Relaxed structures: BaMg5Au2

Films of BaMg5Au2 were cut with (010) or (100) faces. Each has the bulk's composition, and bare surfaces. Indices refer to the conventional cell of the ordered crystal (Immm). The in-plane lattice was held at the bulk's, and all atoms relaxed.

The (010) surface of BaMg5Au2 (Immm), 12.4 Å film, relaxed in r2SCAN (VASP):
24
Lattice="10.9021 0 0 0 4.3913 0 0 0 24.3201" pbc="T T F"
Mg 1.801 2.196 6.656
Mg 9.101 2.196 6.656
Ba 5.451 2.196 7.94
Mg 0 0 8.035
Au 2.689 0 8.088
Au 8.213 0 8.088
Mg 1.82 2.196 9.622
Mg 9.083 2.196 9.622
Mg 3.743 0 10.635
Mg 7.159 0 10.635
Ba 0 0 12.16
Au 2.765 2.196 12.16
Mg 5.451 2.196 12.16
Au 8.137 2.196 12.16
Mg 3.743 0 13.685
Mg 7.159 0 13.685
Mg 1.82 2.196 14.698
Mg 9.083 2.196 14.698
Au 2.689 0 16.232
Au 8.213 0 16.232
Mg 0 0 16.285
Ba 5.451 2.196 16.38
Mg 1.801 2.196 17.664
Mg 9.101 2.196 17.664

The (010) surface of BaMg5Au2 (Immm), 12.4 Å film, relaxed in PBEsol (VASP):
24
Lattice="10.8002 0 0 0 4.3451 0 0 0 24.3201" pbc="T T F"
Mg 1.815 2.173 6.621
Mg 8.985 2.173 6.621
Mg 0 0 8.029
Ba 5.4 2.173 7.973
Au 2.701 0 8.066
Au 8.1 0 8.066
Mg 1.763 2.173 9.618
Mg 9.037 2.173 9.618
Mg 3.708 0 10.626
Mg 7.092 0 10.626
Ba 0 0 12.16
Au 2.712 2.173 12.16
Mg 5.4 2.173 12.16
Au 8.089 2.173 12.16
Mg 3.708 0 13.694
Mg 7.092 0 13.694
Mg 1.763 2.173 14.702
Mg 9.037 2.173 14.702
Mg 0 0 16.291
Au 2.701 0 16.254
Au 8.1 0 16.254
Ba 5.4 2.173 16.347
Mg 1.815 2.173 17.699
Mg 8.985 2.173 17.699

The (100) surface of BaMg5Au2 (Immm), 10.8 Å film, relaxed in r2SCAN (VASP):
40
Lattice="8.233 0 0 0 10.9021 0 0 0 21.6491" pbc="T T F"
Ba 4.117 5.451 6.359
Mg 0 5.451 6.477
Mg 2.524 1.704 6.558
Mg 5.709 1.704 6.558
Mg 2.524 9.198 6.558
Mg 5.709 9.198 6.558
Au 0 2.774 6.651
Au 0 8.128 6.651
Au 4.117 2.734 8.556
Au 4.117 8.168 8.556
Ba 0 0 8.679
Mg 1.557 3.744 8.666
Mg 6.677 3.744 8.666
Mg 1.557 7.158 8.666
Mg 6.677 7.158 8.666
Mg 4.117 0 8.752
Mg 2.612 1.809 10.825
Mg 5.621 1.809 10.825
Au 0 2.793 10.825
Mg 0 5.451 10.825
Ba 4.117 5.451 10.825
Au 0 8.109 10.825
Mg 2.612 9.093 10.825
Mg 5.621 9.093 10.825
Mg 4.117 0 12.897
Ba 0 0 12.97
Mg 1.557 3.744 12.983
Mg 6.677 3.744 12.983
Mg 1.557 7.158 12.983
Mg 6.677 7.158 12.983
Au 4.117 2.734 13.093
Au 4.117 8.168 13.093
Au 0 2.774 14.998
Au 0 8.128 14.998
Mg 2.524 1.704 15.091
Mg 5.709 1.704 15.091
Mg 2.524 9.198 15.091
Mg 5.709 9.198 15.091
Mg 0 5.451 15.172
Ba 4.117 5.451 15.29

The (100) surface of BaMg5Au2 (Immm), 10.8 Å film, relaxed in PBEsol (VASP):
40
Lattice="8.2353 0 0 0 10.8002 0 0 0 21.6491" pbc="T T F"
Mg 0 5.4 6.442
Ba 4.118 5.4 6.444
Mg 2.518 1.683 6.572
Mg 5.717 1.683 6.572
Mg 2.518 9.117 6.572
Mg 5.717 9.117 6.572
Au 0 2.732 6.687
Au 0 8.069 6.687
Au 4.118 2.732 8.573
Au 4.118 8.068 8.573
Ba 0 0 8.689
Mg 4.118 0 8.745
Mg 1.56 3.727 8.687
Mg 6.676 3.727 8.687
Mg 1.56 7.073 8.687
Mg 6.676 7.073 8.687
Mg 2.606 1.772 10.825
Mg 5.629 1.772 10.825
Au 0 2.74 10.825
Mg 0 5.4 10.825
Ba 4.118 5.4 10.825
Au 0 8.06 10.825
Mg 2.606 9.028 10.825
Mg 5.629 9.028 10.825
Mg 4.118 0 12.904
Ba 0 0 12.96
Mg 1.56 3.727 12.962
Mg 6.676 3.727 12.962
Mg 1.56 7.073 12.962
Mg 6.676 7.073 12.962
Au 4.118 2.732 13.076
Au 4.118 8.068 13.076
Au 0 2.732 14.962
Au 0 8.069 14.962
Mg 2.518 1.683 15.077
Mg 5.717 1.683 15.077
Mg 2.518 9.117 15.077
Mg 5.717 9.117 15.077
Mg 0 5.4 15.207
Ba 4.118 5.4 15.205
